Relaxed structures: MoSeTe

The amount of As in strained MoSeTe was varied, by putting it in place of one Te atom in cells of 24 and 12 atoms. In each cell the atoms and the lattice normal to the strained plane relaxed.

MoSeTe (P-6m2), under +1% of biaxial strain in the (0001) plane, relaxed in rev-vdW-DF2 (VASP):
{"group": "P-6m2", "cell": {"a": 3.449, "c": 13.474}, "sites": [["Mo", "1a", 0, 0, 0], ["Mo", "1d", "1/3", "2/3", 0.5], ["Se", "2g", 0, 0, 0.379], ["Te", "2h", "1/3", "2/3", 0.1371]]}

As substituting for Te in MoSeTe (P-6m2), under +1% of biaxial strain in the (0001) plane, 12.5% As, relaxed in rev-vdW-DF2 (VASP) (doubtful):
{"group": "P3m1", "cell": {"a": 6.899, "c": 13.284}, "sites": [["As", "1a", 0, 0, 0.1276], ["Mo", "1a", 0, 0, 0.4984], ["Mo", "1b", "1/3", "2/3", 0.0046], ["Mo", "3d", 0.3237, 0.1619, 0.0047], ["Mo", "3d", 0.5002, 0.0003, 0.4969], ["Se", "1b", "1/3", "2/3", 0.3751], ["Se", "1b", "1/3", "2/3", 0.6199], ["Se", "3d", 0.3308, 0.1654, 0.3748], ["Se", "3d", 0.3344, 0.1672, 0.6202], ["Te", "1a", 0, 0, 0.8604], ["Te", "3d", 0.0003, 0.5002, 0.866], ["Te", "3d", 0.5011, 0.0022, 0.1421]]}

As substituting for Te in MoSeTe (P-6m2), under +1% of biaxial strain in the (0001) plane, 25% As, relaxed in rev-vdW-DF2 (VASP):
12
Lattice="1.7247 -2.9873 -0.0002 1.7247 2.9873 -0.0934 -0.8169 -0.4694 26.0974" pbc="T T T"
Mo 0.584 0.35 0.378
As 2.387 1.391 1.845
Se 2.585 -0.484 4.536
Mo 0.906 0.538 6.189
Se 2.676 -0.432 7.79
Te 1.048 0.62 11.065
Mo 2.823 -0.347 12.881
Te 1.149 0.678 14.759
Se -0.473 -0.257 18.077
Mo 1.296 0.764 19.644
Se -0.384 -0.206 21.335
Te 1.43 0.841 24.514
